Computed properties of Ba3Ge4 (Immm)

The starting structure is a calculated one from the Alexandria database (agm003289708).

r2SCAN: meta-GGA DFT (our DFT code), gave the structure
HSE06: hybrid DFT (our DFT code), at the r2SCAN geometry
PBEsol: plane-wave DFT (our DFT code), relaxed for itself
PET-MAD-S 1.6: machine-learned potential, relaxed for itself

Computing times, on virtual CPUs of a shared AMD EPYC server
Method | k-points | One run
r2SCAN (our DFT code) | 9×9×9 | 2.2 min on 1 CPU
r2SCAN (GPAW) | 9×9×9 | not given
PBEsol (our DFT code) | 9×9×9 | 1.7 min on 1 CPU
r2SCAN+SOC (our DFT code) | 9×9×9 | 84 s on 4 CPUs
HSE06 (our DFT code) | 9×9×9 | 49 s on 16 CPUs
HISS (our DFT code) | 9×9×9 | 58 s on 16 CPUs
PET-MAD-S 1.6 | n/a | under 1 s on 1 CPU
One run is the wall time to compute the 7-atom cell from scratch, at fixed geometry with those k-points, plus any analysis of its bands, orbitals and charges, which differs between methods.

HSE06 tends to make a metal's bands too wide and its moments too large, so a GGA is often nearer to measurement. The density of states is a broadened average over interpolated bands, and can be 20% or more from the value at the Fermi level itself.

Property | r2SCAN | HSE06 | PBEsol | PET-MAD-S 1.6
Formation energy (eV/atom) | −0.643 | n/a | −0.608 | −0.672
Volume per atom (Å³) | 30.63 | n/a | 29.35 | 30.65
Density of states at E_F (states/eV per atom) | 0.49 | 0.41 | 0.56 | n/a

It has no band gap in r2SCAN, and the states at the Fermi level are mainly Ge p and Ba d. It has none in HSE06 or HISS either.

At 0 K, PBEsol finds a vibration that is very soft or unstable.

The crystal is orthorhombic (Immm). Its primitive cell in POSCAR format:
Ba3Ge4
1.0
-4.2918 0 0
0 5.0803 0
2.1459 -2.5402 -9.8352
Ge Ba
4 3
Direct
0.5658 0.5658 0.1317
0.4342 0.4342 0.8683
0.1382 0.6382 0.2764
0.8618 0.3618 0.7236
0 0 0
0.3183 0.8183 0.6366
0.6817 0.1817 0.3634